Cubic BaVS3 from first principles

This crystal was built from BaVO3 (Pm-3m) by replacing O by S.

Method
The geometry is from r2SCAN (VASP, 520 eV cutoff) under symmetry constraints. Values from PBEsol (GPAW) follow a separate relaxation.

Computing times, on virtual CPUs of a shared Intel Xeon server
Method | k-points | One run
r2SCAN (VASP) | 9×9×9 | not given
r2SCAN (GPAW) | 9×9×9 | 2.1 min on 8 CPUs
PBEsol (GPAW) | 9×9×9 | 2.4 min on 2 CPUs
r2SCAN-L (VASP) | 9×9×9 | not given
PBEsol+DMFT (w2dynamics) | 12×12×12 | not given
One run is the wall time to compute the 5-atom cell from scratch, at fixed geometry with those k-points, plus any analysis of its bands, orbitals and charges, which differs between methods. DMFT's k-points and times are for primitive cells, which can have fewer atoms, and one run covers its bands and all the iterations of its loop.

A machine-learned potential finds that this structure, once disturbed, distorts and gains at least 24 meV per atom. r2SCAN tends to overstate a metal's moments. The formation energy's elemental references include the S8 molecule. The density of states is a broadened average over interpolated bands, and can be 20% or more from the value at the Fermi level itself. The spins were started parallel, and another order may lie lower.

Structure
The crystal is cubic (Pm-3m). Its primitive cell in JSON:
{"lattice_angstrom": [[4.7488, 0.0, 0.0], [0.0, 4.7488, 0.0], [0.0, 0.0, 4.7488]], "species": ["S", "S", "S", "V", "Ba"], "fractional": [[0.0, 0.5, 0.5], [0.5, 0.0, 0.5], [0.5, 0.5, 0.0], [0.5, 0.5, 0.5], [0.0, 0.0, 0.0]]}

Properties
Property | r2SCAN | PBEsol
Formation energy (eV/atom) | −1.522 | −1.357
Spin moment per atom (μB) | 0.20 | 0.07
Volume per atom (Å³) | 21.42 | 20.41
Density of states at E_F (states/eV per atom) | 0.71 | 0.55

It has no band gap in r2SCAN, and the states at the Fermi level are mainly V d and S p. The hybrid HSE06 in the program VASP has no result, as it failed a test of convergence. Dynamical mean-field theory (PBEsol+DMFT in w2dynamics; U = 5.8 eV and J = 0.64 eV on V d; a static U of 3 eV on S p) describes the paramagnet at 600 K. Such results depend on U and J, and some true Mott insulators stay metals. The paramagnet is a Fermi liquid. It has a mass enhancement of 1.5 and no large unscreened d moment.

Experiment
A sample of this composition has been made, with a cell that fits P63/mmc (Fagot et al., 2005).